Relaxed structures: Sn2GeSi

In Sn2GeSi, every Sn atom was replaced by Ti, Pd, W or Pb. Each began in the structure of Sn2GeSi, and the atoms and the lattice relaxed within its symmetry.

Sn2GeSi (C222), unstable to distortion according to a learned potential, relaxed in r2SCAN (VASP):
{"group": "C222", "cell": {"a": 3.053, "b": 7.64, "c": 7.661}, "sites": [["Ge", "2d", 0, 0, 0.5], ["Si", "2b", 0, 0.5, 0], ["Sn", "4k", 0.25, 0.25, 0.7573]]}

Ti2GeSi (C222), unstable to distortion according to a learned potential, relaxed in r2SCAN (VASP):
{"group": "C222", "cell": {"a": 2.773, "b": 6.88, "c": 6.914}, "sites": [["Ge", "2d", 0, 0, 0.5], ["Si", "2b", 0, 0.5, 0], ["Ti", "4k", 0.25, 0.25, 0.7544]]}

Pb2GeSi (C222), unstable to distortion according to a learned potential, relaxed in r2SCAN (VASP):
{"group": "C222", "cell": {"a": 3.167, "b": 7.94, "c": 7.922}, "sites": [["Ge", "2d", 0, 0, 0.5], ["Pb", "4k", 0.25, 0.25, 0.757], ["Si", "2b", 0, 0.5, 0]]}

Pb2GeSi (C222), held on the lattice of Sn2GeSi, relaxed in PBEsol (VASP):
{"group": "C222", "cell": {"a": 3.01, "b": 7.621, "c": 7.612}, "sites": [["Ge", "2d", 0, 0, 0.5], ["Pb", "4k", 0.25, 0.25, 0.7564], ["Si", "2b", 0, 0.5, 0]]}

Pb2GeSi (C222), held on the lattice of Sn2GeSi, relaxed in r2SCAN (VASP):
{"group": "C222", "cell": {"a": 3.053, "b": 7.639, "c": 7.661}, "sites": [["Ge", "2d", 0, 0, 0.5], ["Pb", "4k", 0.25, 0.25, 0.7562], ["Si", "2b", 0, 0.5, 0]]}
